Relaxed structures: RuSe2

The crystal structure of RuSe2 was changed from pyrite to octahedral (1T) or trigonal prismatic (2H). The composition was held, and the atoms and the lattice relaxed within each structure's symmetry.

RuSe2 (Pa-3), relaxed in r2SCAN+D3(BJ) (VASP):
{"group": "Pa-3", "cell": {"a": 5.943}, "sites": [["Ru", "4a", 0, 0, 0], ["Se", "8c", 0.1198, 0.6198, 0.8802]]}

RuSe2 (Pa-3), relaxed in rev-vdW-DF2 (VASP):
{"group": "Pa-3", "cell": {"a": 5.979}, "sites": [["Ru", "4a", 0, 0, 0], ["Se", "8c", 0.1215, 0.6215, 0.8785]]}

RuSe2 (Pa-3), relaxed in optB88-vdW (CP2K):
{"group": "Pa-3", "cell": {"a": 6.054}, "sites": [["Ru", "4a", 0, 0, 0], ["Se", "8c", 0.1214, 0.6214, 0.8786]]}

RuSe2 (P-3m1), unstable to distortion according to a learned potential, relaxed in r2SCAN+D3(BJ) (VASP):
{"group": "P-3m1", "cell": {"a": 3.551, "c": 5.291}, "sites": [["Ru", "1a", 0, 0, 0], ["Se", "2d", "1/3", "2/3", 0.2632]]}

RuSe2 (P-3m1), unstable to distortion according to a learned potential, relaxed in rev-vdW-DF2 (VASP):
{"group": "P-3m1", "cell": {"a": 3.563, "c": 5.302}, "sites": [["Ru", "1a", 0, 0, 0], ["Se", "2d", "1/3", "2/3", 0.2658]]}

RuSe2 (P-3m1), unstable to distortion according to a learned potential, relaxed in optB88-vdW (CP2K):
{"group": "P-3m1", "cell": {"a": 3.61, "c": 5.438}, "sites": [["Ru", "1a", 0, 0, 0], ["Se", "2d", "1/3", "2/3", 0.2609]]}

RuSe2 (P63/mmc), unstable to distortion according to a learned potential, relaxed in r2SCAN+D3(BJ) (VASP):
{"group": "P6_3/mmc", "cell": {"a": 3.427, "c": 11.954}, "sites": [["Ru", "2c", "1/3", "2/3", 0.25], ["Se", "4f", "1/3", "2/3", 0.6239]]}

RuSe2 (P63/mmc), unstable to distortion according to a learned potential, relaxed in rev-vdW-DF2 (VASP):
{"group": "P6_3/mmc", "cell": {"a": 3.428, "c": 11.923}, "sites": [["Ru", "2c", "1/3", "2/3", 0.25], ["Se", "4f", "1/3", "2/3", 0.6216]]}

RuSe2 (P63/mmc), unstable to distortion according to a learned potential, relaxed in optB88-vdW (CP2K):
{"group": "P6_3/mmc", "cell": {"a": 3.476, "c": 12.173}, "sites": [["Ru", "2c", "1/3", "2/3", 0.25], ["Se", "4f", "1/3", "2/3", 0.6234]]}
